Crystal record: Sn9Ge3O16 (C222)

Sn9Ge3O16 was modelled from Pb3O4 (P42/mbc) by replacing 75% of the Pb by Sn in an ordered pattern, then replacing Pb by Ge.

Method
Our DFT code relaxed the cell in r2SCAN, with our DFT code's soft PAW datasets, plane waves to 500 eV, Gaussian smearing of 0.02 eV. That geometry also served for the hybrid PBE0 (our DFT code). A copy was also relaxed with PBEsol (our DFT code) and the machine-learned potential MACE-MPA-0.

Computing times, on virtual CPUs of a shared Intel Xeon (Granite Rapids) server
Method | k-points | One run
r2SCAN (our DFT code) | 3×3×3 | 2.2 min on 4 CPUs
r2SCAN (VASP) | 3×3×3 | not given
PBEsol (our DFT code) | 3×3×3 | 2.4 min on 2 CPUs
SCAN (VASP) | 3×3×3 | not given
PBE0 (our DFT code) | 2×2×2 | 4.3 min on 4 CPUs
MACE-MPA-0 | n/a | under 1 s on 1 CPU
One run is the wall time to compute the 28-atom cell from scratch, at fixed geometry with those k-points, plus any analysis of its bands, orbitals and charges, which differs between methods.

Structure
Orthorhombic, C222 (No. 21), with a = 11.932 Å, b = 12.073 Å, c = 5.911 Å
O 8l (0.1115, 0.5106, 0.266), 4g (0, 0.3287, 0), 4f (0.1574, 0, 1/2), 8l (0.0102, 0.1048, 0.251), 4h (0, 0.3406, 1/2), 4e (0.1583, 0, 0)
Sn 8l (0.2352, 0.0978, 0.253), 8l (0.0970, 0.7431, 0.256), 2b (0, 1/2, 0)
Ge 2d (0, 0, 1/2), 2c (0, 1/2, 1/2), 2a (0, 0, 0)

Ge has 6 O at 1.88 to 1.95 Å.

Stability
At 0 K, MACE-MPA-0 finds no imaginary vibration in a supercell of 56 atoms.

Properties
Property | Method and value
Band gap (eV) | r2SCAN gives 1.79, PBE0 gives 2.92, PBEsol gives 1.34
Formation energy (eV/atom) | r2SCAN gives −1.543, PBEsol gives −1.496, MACE-MPA-0 gives −1.590
Volume per atom (Å³) | r2SCAN gives 15.21, PBEsol gives 15.11, MACE-MPA-0 gives 15.75
Bulk modulus (GPa) | MACE-MPA-0 gives 61
Harmonic-mean hole mass (m_e) | r2SCAN gives 1.30, PBEsol gives 1.19

In r2SCAN the gap is indirect; the valence edge is mainly Sn s and O p.